Computed properties of BaZnS2 (P3m1)

The starting structure is that of ZnO (P6_3mc), with O replaced by S and half of the Zn replaced by Ba in one ordered arrangement.

Method
Structure relaxed by PBE in the program VASP. Also run on that structure: the hybrid HSE06@PBE (GPAW). Relaxed separately: the machine-learned potential MACE-MPA-0+D3(BJ).

Computing times, on virtual CPUs of a shared server
Method | k-points | One run
PBE (VASP) | 8×8×4 | not given
r2SCAN (GPAW) | 8×8×4 | 2.3 min on 2 CPUs
HSE06@PBE (GPAW) | 5×5×2 | 86 s on 2 CPUs
MACE-MPA-0+D3(BJ) | n/a | under 1 s on 1 CPU
One run is the wall time to compute the 4-atom cell from scratch, at fixed geometry with those k-points, plus any analysis of its bands, orbitals and charges, which differs between methods.

A machine-learned potential finds that this structure, once disturbed, distorts and gains at least 197 meV per atom. The formation energy's elemental references include the S8 molecule.

Structure
data_BaZnS2
_symmetry_space_group_name_H-M 'P3m1'
_symmetry_Int_Tables_number 156
_cell_length_a 4.326
_cell_length_b 4.326
_cell_length_c 7.557
_cell_angle_alpha 90
_cell_angle_beta 90
_cell_angle_gamma 120
loop_
_atom_site_label
_atom_site_fract_x
_atom_site_fract_y
_atom_site_fract_z
S1 0.3333 0.6667 0.9226
S2 0 0 0.3165
Zn1 0 0 0.0097
Ba1 0.3333 0.6667 0.5118

Properties
Property | Method and value
Band gap (eV) | PBE gives 1.00, HSE06@PBE gives 1.88
Formation energy (eV/atom) | PBE gives −1.072, MACE-MPA-0+D3(BJ) gives −1.124
Volume per atom (Å³) | PBE gives 30.62, MACE-MPA-0+D3(BJ) gives 29.69
Harmonic-mean electron mass (m_e) | PBE gives 0.200
Harmonic-mean hole mass (m_e) | PBE gives 1.24

In PBE the gap is indirect; the valence edge is mainly S p; the conduction edge is mainly Zn s and S s.

Stability
At 0 K, PBE finds no imaginary vibration at the zone centre, though MACE-MPA-0+D3(BJ) finds it unstable against strain.